Crystal record: Ba2CuAl2 (R-3m)

This crystal was built from Ba2PtAl2 (R-3m) by replacing Pt by Cu.

Our DFT code relaxed the cell in r2SCAN, with our DFT code's soft PAW datasets, plane waves to 500 eV, Gaussian smearing of 0.1 eV. A copy was also relaxed with the hybrid HSE06 (our DFT code).

Computing times, on virtual CPUs of a shared AMD EPYC server
Method | k-points | One run
r2SCAN (our DFT code) | 9×9×9 | 53 s on 1 CPU
r2SCAN+SOC (our DFT code) | 9×9×9 | 1.7 min on 1 CPU
OFR2 (VASP) | 9×9×9 | not given
HSE06 (our DFT code) | 7×7×7 | 31 s on 6 CPUs
HSE12 (our DFT code) | 7×7×7 | 31 s on 6 CPUs
One run is the wall time to compute the 5-atom cell from scratch, at fixed geometry with those k-points, plus any analysis of its bands, orbitals and charges, which differs between methods.

The plasma energy is the unscreened one, from the bands' slopes on the Fermi surface, which was sampled on a fine grid of its own, and not on the k-mesh. It is not the plasmon's energy, which is shifted by transitions between bands. Among metals that have been measured, Drude fits to optical data mostly come within 10% of such values for simple and noble metals. They are up to about 40% lower for transition metals and their compounds, and lower still for strongly correlated ones. The mean over directions is a root mean square, and can be far from the value in any one direction: here the values in the basal plane and along c differ by a factor of up to 1.6. The product ρλ of resistivity and mean free path follows from the Fermi surface alone, which was sampled on a fine grid of its own, and not on the k-mesh. It assumes one mean free path λ for all electrons, and gives neither ρ nor λ by itself. The smaller it is, the less resistivity a thin film's or wire's surfaces add. As a guide to real films it is rough: among metals that have been measured, fits to resistivity against thickness match it for some, and are larger for most, at times tenfold. The mean over directions is a harmonic one, and can be far from the value in any one direction: here the values in the basal plane and along c differ by a factor of up to 1.8. HSE06 tends to make a metal's bands too wide and its moments too large, so a GGA is often nearer to measurement.

Formation energy (eV/atom): r2SCAN gives −0.216, HSE06 gives −0.203
Volume per atom (Å³): r2SCAN gives 32.94, HSE06 gives 33.92
Drude plasma energy (mean over directions), in eV: r2SCAN gives 3.32
Resistivity times mean free path, ρλ (mean over directions), in 10⁻¹⁶ Ω m²: r2SCAN gives 20.4

It has no band gap in r2SCAN, and the states at the Fermi level are mainly Al p and Ba d. It has none in HSE06 or HSE12 either.

At 0 K, r2SCAN finds no imaginary vibration at the zone centre, though PBEsol in our DFT code finds an imaginary vibration in a supercell of 320 atoms, which may only come from too few k-points.

Trigonal, R-3m (No. 166, hexagonal axes), with a = 4.276 Å, c = 31.209 Å
Al 6c (0, 0, 0.3137)
Ba 6c (0, 0, 0.4294)
Cu 3a (0, 0, 0)